Trigonal NaCuAl2O4 from first principles

This crystal was derived from NaAlO2 (R-3m) by making a 1 + 1 superlattice of Na and Cu (0001) planes.

Method
The geometry is from r2SCAN (VASP, 520 eV cutoff) under symmetry constraints. Single-point runs followed with the hybrid HSE06 (VASP). Values from PBEsol (VASP) follow a separate relaxation.

Computing times, on virtual CPUs of a shared Intel Xeon server
Method | k-points | One run
r2SCAN (VASP) | 11×11×11 | 3.7 min on 4 CPUs
PBEsol (VASP) | 11×11×11 | 2.1 min on 1 CPU
LAK (VASP) | 11×11×11 | 2.8 min on 8 CPUs
CAM-B3LYP (VASP) | 6×6×6 | 13 min on 16 CPUs
HSE06 (VASP) | 6×6×6 | 12 min on 16 CPUs
One run is the wall time to compute the 8-atom cell from scratch, at fixed geometry with those k-points, plus any analysis of its bands, orbitals and charges, which differs between methods.

A machine-learned potential finds that this structure, once disturbed, distorts and gains at least 151 meV per atom. Optical values are for the mean permittivity over polarisations, from direct transitions, broadened by 0.1 eV or more, and lack excitons, local fields and phonons. They have a k-mesh of their own, which can leave them a few per cent off. For HSE06 they come from the transitions of r2SCAN, all moved by the difference between the direct gaps, which can jump by a few tenths of an eV where that gap changes its k-point or its bands. The onset of absorption is not the band gap. In tests on known crystals, it was typically 23% too low in PBEsol and 8% too low in r2SCAN, but 9% too high with the hybrid HSE06. They have a k-mesh of their own (16×16×16), which can leave them a few per cent off. In tests on transparent crystals, the index at 589 nm was typically 11% too high in PBEsol and 6% too high in r2SCAN, and 3 or 4% off with the hybrid HSE06.

Structure
The crystal is trigonal (R-3m). Its primitive cell in POSCAR format:
NaCuAl2O4
1.0
2.8346 0 0
-1.4173 2.4549 0
1.4173 -0.8183 10.6718
O Cu Na Al
4 1 1 2
Direct
0.8845 0.1155 0.3465
0.3866 0.6134 0.8401
0.6134 0.3866 0.1599
0.1155 0.8845 0.6535
0 0 0
0.5 0.5 0.5
0.2493 0.7507 0.252
0.7507 0.2493 0.748

Properties
Property | r2SCAN | HSE06 | PBEsol
Band gap (eV) | 1.63 | 3.25 | 1.09
Formation energy (eV/atom) | −2.453 | n/a | −2.249
Volume per atom (Å³) | 9.28 | n/a | 9.34
Onset of strong absorption (10 per μm), in eV | n/a | 4.95 | n/a
Reflectance at 589 nm (%) | 10.5 | 7.9 | 13.2
Refractive index at 589 nm | 1.96 | 1.78 | 2.14

In r2SCAN the gap is indirect; the valence edge is mainly Cu d. CAM-B3LYP typically makes a semiconductor's gap 2.5 eV too wide. The hybrid CAM-B3LYP in the program VASP disagrees on the band gap, giving 6.97 eV. GAM in the program VASP disagrees on the onset of strong absorption (10 per μm), giving 3.19 eV.

Stability
At 0 K, PBEsol finds it unstable, with imaginary vibration at the zone centre (down to 104i cm⁻¹).